Relaxed structures: In2Ga2P3Sb

In In2Ga2P3Sb, one Ga atom in 8 (site 2 of 2) was replaced by Si or Zn. All runs used one cell of 32 atoms, in which the atoms and the lattice relaxed.

In2Ga2P3Sb (P1), relaxed in r2SCAN:
32
Lattice="-6.8784 -6.1571 0.0034 -5.6245 2.0526 -7.0579 1.2558 -8.2114 -7.0629" pbc="T T T"
Ga -8.033 -10.265 -12.432
P -5.727 -6.159 -11.885
Ga -5.221 -8.212 -10.65
Ga -5.222 -4.107 -10.65
Sb -9.502 -10.261 -10.287
Sb -2.623 -8.209 -10.291
Sb -9.503 -6.156 -10.287
In -8.677 -8.209 -8.686
In -1.798 -6.157 -8.69
In -8.678 -4.104 -8.686
P -6.147 -12.316 -8.441
P -6.148 -8.211 -8.44
P -6.148 -4.106 -8.44
In -5.534 -10.264 -7.022
In -5.534 -6.159 -7.021
In -12.413 -4.105 -7.017
In -5.535 -2.053 -7.021
P -3.011 -10.264 -6.485
P -3.012 -6.159 -6.484
P -9.891 -4.105 -6.48
P -3.012 -2.053 -6.484
Ga -2.409 -8.212 -5.374
Ga -9.289 -6.159 -5.37
Ga -2.41 -4.107 -5.374
P -6.982 -10.263 -4.823
P -6.982 -6.158 -4.823
P -6.983 -2.053 -4.822
Ga -6.476 -8.211 -3.588
Ga -6.477 -4.106 -3.588
Sb -3.879 -4.103 -3.228
In -3.054 -2.051 -1.627
P -0.524 -2.053 -1.381

In2Ga2P3Sb (P1), relaxed in PBEsol:
32
Lattice="-6.8559 -6.1236 0.0008 -5.6085 2.0411 -7.0388 1.2503 -8.1682 -7.0431" pbc="T T T"
Ga -8.005 -10.212 -12.403
P -5.706 -6.127 -11.855
Ga -5.214 -8.169 -10.624
Ga -5.215 -4.086 -10.623
Sb -9.476 -10.205 -10.266
Sb -2.62 -8.164 -10.267
Sb -9.477 -6.122 -10.265
In -8.648 -8.164 -8.657
In -1.791 -6.123 -8.659
In -8.649 -4.081 -8.656
P -6.129 -12.251 -8.417
P -6.129 -8.168 -8.416
P -6.13 -4.084 -8.415
In -5.518 -10.21 -7.002
In -5.519 -6.127 -7.001
In -12.376 -4.084 -6.998
In -5.519 -2.043 -7
P -3.007 -10.21 -6.467
P -3.007 -6.127 -6.466
P -9.865 -4.084 -6.464
P -3.008 -2.044 -6.466
Ga -2.397 -8.17 -5.363
Ga -9.254 -6.127 -5.361
Ga -2.398 -4.086 -5.362
P -6.954 -10.208 -4.815
P -6.955 -6.125 -4.814
P -6.956 -2.042 -4.813
Ga -6.463 -8.167 -3.583
Ga -6.464 -4.084 -3.582
Sb -3.869 -4.079 -3.225
In -3.041 -2.038 -1.616
P -0.522 -2.042 -1.376

In2Ga2P3Sb (P1), relaxed in r2SCAN+D3(BJ)-ATM:
32
Lattice="-6.8533 -6.1316 0.0032 -5.6041 2.044 -7.031 1.2511 -8.1776 -7.0361" pbc="T T T"
Ga -8.004 -10.223 -12.386
P -5.707 -6.133 -11.839
Ga -5.204 -8.178 -10.611
Ga -5.205 -4.09 -10.61
Sb -9.469 -10.218 -10.25
Sb -2.616 -8.175 -10.254
Sb -9.47 -6.13 -10.25
In -8.644 -8.175 -8.653
In -1.791 -6.131 -8.656
In -8.645 -4.086 -8.652
P -6.123 -12.265 -8.408
P -6.123 -8.177 -8.408
P -6.124 -4.089 -8.407
In -5.513 -10.222 -6.993
In -5.514 -6.133 -6.992
In -12.368 -4.088 -6.988
In -5.514 -2.045 -6.992
P -3 -10.222 -6.46
P -3.001 -6.133 -6.459
P -9.855 -4.088 -6.455
P -3.001 -2.045 -6.459
Ga -2.4 -8.178 -5.355
Ga -9.254 -6.134 -5.351
Ga -2.401 -4.09 -5.354
P -6.956 -10.221 -4.805
P -6.957 -6.132 -4.804
P -6.957 -2.044 -4.804
Ga -6.454 -8.177 -3.576
Ga -6.455 -4.089 -3.575
Sb -3.866 -4.086 -3.218
In -3.041 -2.042 -1.621
P -0.52 -2.044 -1.376

In2Ga2P3Sb (P1), relaxed in HISS:
32
Lattice="-6.8347 -6.1196 0.003 -5.5881 2.039 -7.0161 1.246 -8.1598 -7.0206" pbc="T T T"
Ga -7.984 -10.201 -12.362
P -5.687 -6.122 -11.815
Ga -5.185 -8.162 -10.583
Ga -5.185 -4.083 -10.583
Sb -9.436 -10.196 -10.222
Sb -2.602 -8.156 -10.225
Sb -9.436 -6.117 -10.222
In -8.623 -8.157 -8.635
In -1.789 -6.116 -8.639
In -8.623 -4.077 -8.635
P -6.113 -12.241 -8.384
P -6.113 -8.161 -8.384
P -6.113 -4.082 -8.384
In -5.504 -10.201 -6.98
In -5.504 -6.122 -6.98
In -12.338 -4.082 -6.976
In -5.504 -2.042 -6.98
P -2.999 -10.2 -6.454
P -2.999 -6.121 -6.454
P -2.999 -2.041 -6.453
P -9.834 -4.081 -6.45
Ga -2.396 -8.161 -5.345
Ga -9.231 -6.121 -5.341
Ga -2.396 -4.081 -5.345
P -6.933 -10.201 -4.796
P -6.933 -6.122 -4.795
P -6.933 -2.042 -4.795
Ga -6.432 -8.162 -3.564
Ga -6.432 -4.082 -3.563
Sb -3.848 -4.076 -3.205
In -3.035 -2.036 -1.619
P -0.525 -2.041 -1.367

In2Ga2P3Sb (P1), relaxed in HSE06:
32
Lattice="-6.8802 -6.1623 0.0035 -5.6252 2.0536 -7.0613 1.2546 -8.2164 -7.0655" pbc="T T T"
Ga -8.037 -10.271 -12.44
P -5.724 -6.164 -11.893
Ga -5.221 -8.218 -10.653
Ga -5.221 -4.11 -10.652
Sb -9.5 -10.269 -10.286
Sb -2.62 -8.215 -10.29
Sb -9.5 -6.161 -10.286
In -8.681 -8.215 -8.689
In -1.801 -6.161 -8.693
In -8.681 -4.107 -8.689
P -6.154 -12.325 -8.438
P -6.153 -8.217 -8.438
P -6.153 -4.109 -8.438
In -5.539 -10.271 -7.026
In -5.539 -6.163 -7.026
In -12.419 -4.109 -7.022
In -5.539 -2.055 -7.026
P -3.019 -10.271 -6.493
P -3.019 -6.163 -6.493
P -9.899 -4.109 -6.489
P -3.019 -2.055 -6.493
Ga -2.412 -8.217 -5.378
Ga -9.292 -6.163 -5.374
Ga -2.412 -4.109 -5.378
P -6.979 -10.271 -4.828
P -6.979 -6.163 -4.828
P -6.978 -2.055 -4.827
Ga -6.476 -8.217 -3.587
Ga -6.476 -4.109 -3.587
Sb -3.874 -4.106 -3.225
In -3.055 -2.052 -1.628
P -0.528 -2.055 -1.376

Si substituting for Ga (site 2 of 2) in In2Ga2P3Sb (P1), 1 in 8, relaxed in r2SCAN:
32
Lattice="-6.8353 -6.2349 0.0171 -5.574 2.0771 -7.0059 1.2627 -8.3159 -7.0273" pbc="T T T"
Ga -7.96 -10.393 -12.382
P -5.661 -6.251 -11.799
Ga -5.172 -8.316 -10.582
Ga -5.212 -4.186 -10.59
Sb -9.433 -10.373 -10.23
Sb -2.57 -8.296 -10.204
Sb -9.444 -6.272 -10.207
In -8.596 -8.333 -8.609
In -1.761 -6.196 -8.646
In -8.612 -4.185 -8.649
P -6.062 -12.474 -8.388
P -6.067 -8.297 -8.359
P -6.09 -4.165 -8.37
In -5.499 -10.395 -6.994
In -5.479 -6.219 -6.954
In -5.487 -2.108 -6.952
In -12.322 -4.156 -6.947
P -2.984 -10.402 -6.451
P -2.935 -6.176 -6.391
P -9.805 -4.148 -6.434
P -2.944 -2.141 -6.381
Ga -2.386 -8.339 -5.351
Si -2.397 -4.159 -5.369
Ga -9.219 -6.211 -5.33
P -6.918 -6.231 -4.769
P -0.172 -4.163 -4.808
P -6.924 -2.07 -4.768
Ga -6.479 -8.306 -3.557
Ga -6.447 -4.15 -3.592
Sb -3.81 -4.151 -3.234
In -3.01 -2.066 -1.62
P -0.489 -2.093 -1.339

Si substituting for Ga (site 2 of 2) in In2Ga2P3Sb (P1), 1 in 8, relaxed in PBEsol:
32
Lattice="-6.8086 -6.2076 0.0177 -5.5524 2.0691 -6.9748 1.2588 -8.2797 -6.9955" pbc="T T T"
Ga -7.926 -10.348 -12.33
P -5.631 -6.225 -11.749
Ga -5.155 -8.281 -10.536
Ga -5.196 -4.165 -10.545
Sb -9.398 -10.319 -10.187
Sb -2.561 -8.261 -10.157
Sb -9.411 -6.245 -10.164
In -8.558 -8.293 -8.564
In -1.754 -6.163 -8.609
In -8.579 -4.164 -8.613
P -6.039 -12.421 -8.346
P -6.041 -8.26 -8.318
P -6.068 -4.148 -8.33
In -5.478 -10.349 -6.96
In -5.455 -6.19 -6.921
In -12.273 -4.137 -6.916
In -5.463 -2.102 -6.918
P -2.974 -10.356 -6.421
P -2.924 -6.151 -6.363
P -9.768 -4.131 -6.405
P -2.934 -2.127 -6.351
Ga -2.372 -8.301 -5.329
Ga -9.181 -6.185 -5.305
Si -2.386 -4.14 -5.346
P -0.163 -4.145 -4.788
P -6.886 -6.206 -4.748
P -6.893 -2.062 -4.748
Ga -6.429 -4.132 -3.576
Ga -6.462 -8.273 -3.542
Sb -3.8 -4.128 -3.22
In -2.993 -2.057 -1.607
P -0.484 -2.087 -1.328

Si substituting for Ga (site 2 of 2) in In2Ga2P3Sb (P1), 1 in 8, relaxed in r2SCAN+D3(BJ)-ATM:
32
Lattice="-6.8081 -6.2122 0.0221 -5.5475 2.0706 -6.9721 1.2625 -8.2851 -6.9965" pbc="T T T"
Ga -7.921 -10.354 -12.322
P -5.63 -6.227 -11.743
Ga -5.147 -8.284 -10.533
Ga -5.186 -4.167 -10.543
Sb -9.391 -10.332 -10.18
Sb -2.555 -8.269 -10.159
Sb -9.402 -6.248 -10.161
In -8.555 -8.299 -8.563
In -1.75 -6.173 -8.608
In -8.571 -4.169 -8.606
P -6.032 -12.428 -8.345
P -6.036 -8.266 -8.317
P -6.058 -4.149 -8.329
In -5.473 -10.356 -6.956
In -5.451 -6.195 -6.917
In -12.269 -4.139 -6.907
In -5.459 -2.099 -6.915
P -2.967 -10.365 -6.419
P -2.918 -6.156 -6.359
P -9.762 -4.132 -6.398
P -2.926 -2.13 -6.349
Ga -2.372 -8.309 -5.328
Ga -9.179 -6.188 -5.301
Si -2.385 -4.144 -5.346
P -0.167 -4.146 -4.786
P -6.888 -6.207 -4.743
P -6.893 -2.062 -4.741
Ga -6.422 -4.133 -3.572
Ga -6.455 -8.274 -3.539
Sb -3.794 -4.136 -3.221
In -2.995 -2.062 -1.609
P -0.483 -2.086 -1.332

Si substituting for Ga (site 2 of 2) in In2Ga2P3Sb (P1), 1 in 8, relaxed in HSE06:
32
Lattice="-6.8247 -6.2462 0.0317 -5.5506 2.0813 -6.9843 1.2732 -8.3281 -7.0168" pbc="T T T"
Ga -7.927 -10.409 -12.346
P -5.62 -6.26 -11.77
Ga -5.147 -8.327 -10.553
Ga -5.19 -4.189 -10.565
Sb -9.399 -10.392 -10.191
Sb -2.543 -8.312 -10.18
Sb -9.409 -6.286 -10.171
In -8.568 -8.349 -8.576
In -1.747 -6.207 -8.628
In -8.585 -4.193 -8.622
P -6.041 -12.492 -8.355
P -6.043 -8.307 -8.326
P -6.067 -4.171 -8.34
In -5.48 -10.409 -6.971
In -5.452 -6.224 -6.93
In -12.287 -4.161 -6.913
In -5.461 -2.112 -6.928
P -2.97 -10.42 -6.436
P -2.914 -6.181 -6.372
P -9.776 -4.154 -6.409
P -2.922 -2.149 -6.364
Si -2.386 -4.166 -5.352
Ga -2.372 -8.353 -5.337
Ga -9.192 -6.222 -5.304
P -0.163 -4.168 -4.801
P -6.888 -6.239 -4.748
P -6.897 -2.073 -4.748
Ga -6.434 -4.153 -3.573
Ga -6.471 -8.318 -3.54
Sb -3.793 -4.159 -3.222
In -3.004 -2.072 -1.61
P -0.486 -2.098 -1.329

Zn substituting for Ga (site 2 of 2) in In2Ga2P3Sb (P1), 1 in 8, spin-polarized, relaxed in r2SCAN:
32
Lattice="-6.9123 -6.0486 -0.0137 -5.6698 2.0166 -7.1388 1.2346 -8.0555 -7.1155" pbc="T T T"
Ga -8.102 -10.072 -12.542
P -5.798 -6.039 -12.005
Ga -5.304 -8.062 -10.754
Ga -5.284 -4.002 -10.765
Sb -9.586 -10.089 -10.394
Sb -2.686 -8.076 -10.415
Sb -9.582 -6.01 -10.423
In -8.747 -8.032 -8.73
In -1.833 -6.073 -8.697
In -8.724 -3.972 -8.741
P -6.221 -12.086 -8.523
P -6.219 -8.069 -8.539
P -6.197 -4.023 -8.538
In -5.593 -10.074 -7.053
In -5.571 -6.055 -7.089
In -12.5 -4.035 -7.106
In -5.556 -1.998 -7.093
P -9.972 -4.022 -6.559
P -3.058 -10.083 -6.538
P -3.07 -6.056 -6.535
P -3.058 -2 -6.543
Ga -9.341 -6.05 -5.465
Zn -2.386 -4.026 -5.488
Ga -2.437 -8.051 -5.442
P -7.03 -10.075 -4.887
P -7.037 -6.044 -4.89
P -7.028 -2.025 -4.891
Ga -6.526 -8.077 -3.652
Ga -6.513 -4.04 -3.611
Sb -3.902 -4.032 -3.363
In -3.069 -2.058 -1.614
P -0.543 -2.012 -1.418

Zn substituting for Ga (site 2 of 2) in In2Ga2P3Sb (P1), 1 in 8, spin-polarized, relaxed in PBEsol:
32
Lattice="-6.8854 -6.0173 -0.0146 -5.6488 2.0061 -7.108 1.2281 -8.0132 -7.0832" pbc="T T T"
Ga -8.07 -10.019 -12.487
P -5.774 -6.007 -11.955
Ga -5.288 -8.021 -10.707
Ga -5.267 -3.982 -10.718
Sb -2.679 -8.035 -10.371
Sb -9.547 -5.975 -10.379
Sb -9.552 -10.038 -10.348
In -8.716 -7.988 -8.689
In -1.827 -6.043 -8.653
In -8.693 -3.944 -8.7
P -6.198 -12.022 -8.484
P -6.199 -8.027 -8.499
P -6.175 -4.002 -8.498
In -5.551 -6.024 -7.057
In -12.453 -4.015 -7.075
In -5.536 -1.988 -7.06
In -5.572 -10.022 -7.021
P -3.053 -10.03 -6.508
P -3.064 -6.014 -6.499
P -9.94 -4.001 -6.53
P -3.05 -1.999 -6.507
Zn -2.368 -4.005 -5.473
Ga -2.425 -8.007 -5.42
Ga -9.302 -6.02 -5.445
P -7.005 -10.023 -4.87
P -7.006 -6.012 -4.872
P -6.996 -2.016 -4.873
Ga -6.503 -8.034 -3.637
Ga -6.487 -4.019 -3.595
Sb -3.882 -4.012 -3.364
In -3.059 -2.052 -1.606
P -0.542 -2.002 -1.41

Zn substituting for Ga (site 2 of 2) in In2Ga2P3Sb (P1), 1 in 8, spin-polarized, relaxed in r2SCAN+D3(BJ)-ATM:
32
Lattice="-6.8871 -6.0221 -0.0144 -5.6499 2.0078 -7.113 1.2292 -8.0202 -7.0889" pbc="T T T"
Ga -8.074 -10.028 -12.496
P -5.778 -6.012 -11.962
Ga -5.287 -8.027 -10.716
Ga -5.267 -3.985 -10.726
Sb -9.554 -10.045 -10.357
Sb -2.679 -8.041 -10.378
Sb -9.55 -5.982 -10.386
In -8.715 -7.997 -8.698
In -1.826 -6.046 -8.664
In -8.692 -3.953 -8.709
P -6.197 -12.033 -8.493
P -6.196 -8.034 -8.509
P -6.174 -4.005 -8.507
In -5.552 -6.029 -7.061
In -12.455 -4.017 -7.079
In -5.537 -1.99 -7.065
In -5.573 -10.03 -7.026
P -3.048 -10.039 -6.513
P -3.061 -6.028 -6.51
P -9.938 -4.004 -6.535
P -3.048 -1.992 -6.518
Zn -2.377 -4.009 -5.47
Ga -2.428 -8.015 -5.422
Ga -9.307 -6.024 -5.446
P -7.005 -10.031 -4.87
P -7.012 -6.017 -4.873
P -7.002 -2.017 -4.874
Ga -6.504 -8.041 -3.64
Ga -6.49 -4.022 -3.599
Sb -3.889 -4.015 -3.355
In -3.057 -2.05 -1.608
P -0.54 -2.003 -1.413
